Relaxed structures: MnNi7

Biaxial strain was applied to MnNi7 in the (001) plane. Positive strain is tensile. The atoms and the rest of the lattice relaxed, so that the only stress is the imposed one.

MnNi7 (Fm-3m), spin-polarized, relaxed in r2SCAN+rVV10:
{"group": "Fm-3m", "cell": {"a": 6.999}, "sites": [["Mn", "4a", 0, 0, 0], ["Ni", "4b", 0, 0, 0.5], ["Ni", "24d", 0, 0.25, 0.25]]}

MnNi7 (Fm-3m), -0.75% biaxial strain in the (001) plane, spin-polarized, relaxed in r2SCAN:
{"group": "I4/mmm", "cell": {"a": 4.93, "c": 7.085}, "sites": [["Mn", "2a", 0, 0, 0], ["Ni", "2b", 0, 0, 0.5], ["Ni", "4c", 0, 0.5, 0], ["Ni", "8f", 0.25, 0.25, 0.25]]}

MnNi7 (Fm-3m), -0.75% biaxial strain in the (001) plane, spin-polarized, relaxed in PBEsol:
{"group": "I4/mmm", "cell": {"a": 4.897, "c": 7.038}, "sites": [["Mn", "2a", 0, 0, 0], ["Ni", "2b", 0, 0, 0.5], ["Ni", "4c", 0, 0.5, 0], ["Ni", "8f", 0.25, 0.25, 0.25]]}

MnNi7 (Fm-3m), -0.75% biaxial strain in the (001) plane, spin-polarized, relaxed in r2SCAN+rVV10:
{"group": "I4/mmm", "cell": {"a": 4.912, "c": 7.059}, "sites": [["Mn", "2a", 0, 0, 0], ["Ni", "2b", 0, 0, 0.5], ["Ni", "4c", 0, 0.5, 0], ["Ni", "8f", 0.25, 0.25, 0.25]]}

MnNi7 (Fm-3m), -0.75% biaxial strain in the (001) plane, spin-polarized, relaxed in HSE06 (doubtful: the cells may be in different spin or electronic states, so their differences needn't come from the stated change):
{"group": "I4/mmm", "cell": {"a": 5.002, "c": 7.201}, "sites": [["Mn", "2a", 0, 0, 0], ["Ni", "2b", 0, 0, 0.5], ["Ni", "4c", 0, 0.5, 0], ["Ni", "8f", 0.25, 0.25, 0.25]]}

MnNi7 (Fm-3m), -1.5% biaxial strain in the (001) plane, spin-polarized, relaxed in r2SCAN:
{"group": "I4/mmm", "cell": {"a": 4.893, "c": 7.143}, "sites": [["Mn", "2a", 0, 0, 0], ["Ni", "2b", 0, 0, 0.5], ["Ni", "4c", 0, 0.5, 0], ["Ni", "8f", 0.25, 0.25, 0.25]]}

MnNi7 (Fm-3m), -1.5% biaxial strain in the (001) plane, spin-polarized, relaxed in PBEsol:
{"group": "I4/mmm", "cell": {"a": 4.86, "c": 7.095}, "sites": [["Mn", "2a", 0, 0, 0], ["Ni", "2b", 0, 0, 0.5], ["Ni", "4c", 0, 0.5, 0], ["Ni", "8f", 0.25, 0.25, 0.25]]}

MnNi7 (Fm-3m), -1.5% biaxial strain in the (001) plane, spin-polarized, relaxed in r2SCAN+rVV10:
{"group": "I4/mmm", "cell": {"a": 4.875, "c": 7.116}, "sites": [["Mn", "2a", 0, 0, 0], ["Ni", "2b", 0, 0, 0.5], ["Ni", "4c", 0, 0.5, 0], ["Ni", "8f", 0.25, 0.25, 0.25]]}

MnNi7 (Fm-3m), -1.5% biaxial strain in the (001) plane, spin-polarized, relaxed in HSE06 (doubtful: the cells may be in different spin or electronic states, so their differences needn't come from the stated change):
{"group": "I4/mmm", "cell": {"a": 4.964, "c": 7.264}, "sites": [["Mn", "2a", 0, 0, 0], ["Ni", "2b", 0, 0, 0.5], ["Ni", "4c", 0, 0.5, 0], ["Ni", "8f", 0.25, 0.25, 0.25]]}

MnNi7 (Fm-3m), -2.25% biaxial strain in the (001) plane, spin-polarized, relaxed in r2SCAN:
{"group": "I4/mmm", "cell": {"a": 4.856, "c": 7.2}, "sites": [["Mn", "2a", 0, 0, 0], ["Ni", "2b", 0, 0, 0.5], ["Ni", "4c", 0, 0.5, 0], ["Ni", "8f", 0.25, 0.25, 0.25]]}

MnNi7 (Fm-3m), -2.25% biaxial strain in the (001) plane, spin-polarized, relaxed in PBEsol:
{"group": "I4/mmm", "cell": {"a": 4.823, "c": 7.152}, "sites": [["Mn", "2a", 0, 0, 0], ["Ni", "2b", 0, 0, 0.5], ["Ni", "4c", 0, 0.5, 0], ["Ni", "8f", 0.25, 0.25, 0.25]]}

MnNi7 (Fm-3m), -2.25% biaxial strain in the (001) plane, spin-polarized, relaxed in r2SCAN+rVV10:
{"group": "I4/mmm", "cell": {"a": 4.837, "c": 7.173}, "sites": [["Mn", "2a", 0, 0, 0], ["Ni", "2b", 0, 0, 0.5], ["Ni", "4c", 0, 0.5, 0], ["Ni", "8f", 0.25, 0.25, 0.25]]}

MnNi7 (Fm-3m), -2.25% biaxial strain in the (001) plane, spin-polarized, relaxed in HSE06 (doubtful: the cells may be in different spin or electronic states, so their differences needn't come from the stated change):
{"group": "I4/mmm", "cell": {"a": 4.926, "c": 7.321}, "sites": [["Mn", "2a", 0, 0, 0], ["Ni", "2b", 0, 0, 0.5], ["Ni", "4c", 0, 0.5, 0], ["Ni", "8f", 0.25, 0.25, 0.25]]}

MnNi7 (Fm-3m), -2.25% biaxial strain in the (001) plane, other dimensions held, spin-polarized, relaxed in r2SCAN:
{"group": "I4/mmm", "cell": {"a": 4.856, "c": 7.025}, "sites": [["Mn", "2a", 0, 0, 0], ["Ni", "2b", 0, 0, 0.5], ["Ni", "4c", 0, 0.5, 0], ["Ni", "8f", 0.25, 0.25, 0.25]]}

MnNi7 (Fm-3m), -2.25% biaxial strain in the (001) plane, other dimensions held, spin-polarized, relaxed in PBEsol:
{"group": "I4/mmm", "cell": {"a": 4.823, "c": 6.978}, "sites": [["Mn", "2a", 0, 0, 0], ["Ni", "2b", 0, 0, 0.5], ["Ni", "4c", 0, 0.5, 0], ["Ni", "8f", 0.25, 0.25, 0.25]]}

MnNi7 (Fm-3m), -2.25% biaxial strain in the (001) plane, other dimensions held, spin-polarized, relaxed in r2SCAN+rVV10:
{"group": "I4/mmm", "cell": {"a": 4.837, "c": 6.999}, "sites": [["Mn", "2a", 0, 0, 0], ["Ni", "2b", 0, 0, 0.5], ["Ni", "4c", 0, 0.5, 0], ["Ni", "8f", 0.25, 0.25, 0.25]]}

MnNi7 (Fm-3m), -2.25% biaxial strain in the (001) plane, other dimensions held, spin-polarized, relaxed in HSE06 (doubtful: the cells may be in different spin or electronic states, so their differences needn't come from the stated change):
{"group": "I4/mmm", "cell": {"a": 4.926, "c": 7.127}, "sites": [["Mn", "2a", 0, 0, 0], ["Ni", "2b", 0, 0, 0.5], ["Ni", "4c", 0, 0.5, 0], ["Ni", "8f", 0.25, 0.25, 0.25]]}
